Relaxed structures: Sr3Hf2O7

A uniaxial stress strained Sr3Hf2O7 along [110]. Positive strain is tensile. Indices refer to the conventional cell of the ordered crystal (I4/mmm). The atoms and the rest of the lattice relaxed, so that the only stress is the imposed one.

Sr3Hf2O7 (I4/mmm), -2.4% uniaxial strain along [110], relaxed in PBE (VASP):
{"group": "Fmmm", "cell": {"a": 5.701, "b": 5.896, "c": 21.123}, "sites": [["Hf", "8i", 0, 0, 0.0994], ["O", "4a", 0, 0, 0], ["O", "8i", 0, 0, 0.1981], ["O", "16j", 0.25, 0.25, 0.0978], ["Sr", "4b", 0, 0, 0.5], ["Sr", "8i", 0, 0, 0.313]]}

Sr3Hf2O7 (I4/mmm), -1.2% uniaxial strain along [110], relaxed in PBE (VASP):
{"group": "Fmmm", "cell": {"a": 5.771, "b": 5.868, "c": 21.075}, "sites": [["Hf", "8i", 0, 0, 0.0995], ["O", "4a", 0, 0, 0], ["O", "8i", 0, 0, 0.1982], ["O", "16j", 0.25, 0.25, 0.0979], ["Sr", "4b", 0, 0, 0.5], ["Sr", "8i", 0, 0, 0.3132]]}

Sr3Hf2O7 (I4/mmm), +1.2% uniaxial strain along [110], relaxed in PBE (VASP):
{"group": "Fmmm", "cell": {"a": 5.815, "b": 5.911, "c": 20.986}, "sites": [["Hf", "8i", 0, 0, 0.0996], ["O", "4a", 0, 0, 0], ["O", "8i", 0, 0, 0.1983], ["O", "16j", 0.25, 0.25, 0.098], ["Sr", "4b", 0, 0, 0.5], ["Sr", "8i", 0, 0, 0.3136]]}

Sr3Hf2O7 (I4/mmm), +2.4% uniaxial strain along [110], relaxed in PBE (VASP):
{"group": "Fmmm", "cell": {"a": 5.791, "b": 5.981, "c": 20.944}, "sites": [["Hf", "8i", 0, 0, 0.0997], ["O", "4a", 0, 0, 0], ["O", "8i", 0, 0, 0.1984], ["O", "16j", 0.25, 0.25, 0.098], ["Sr", "4b", 0, 0, 0.5], ["Sr", "8i", 0, 0, 0.3137]]}

Sr3Hf2O7 (I4/mmm), +2.4% uniaxial strain along [110], other dimensions held, relaxed in PBE (VASP):
{"group": "Fmmm", "cell": {"a": 5.841, "b": 5.981, "c": 21.03}, "sites": [["Hf", "8i", 0, 0, 0.0996], ["O", "4a", 0, 0, 0], ["O", "8i", 0, 0, 0.1981], ["O", "16j", 0.25, 0.25, 0.098], ["Sr", "4b", 0, 0, 0.5], ["Sr", "8i", 0, 0, 0.3137]]}
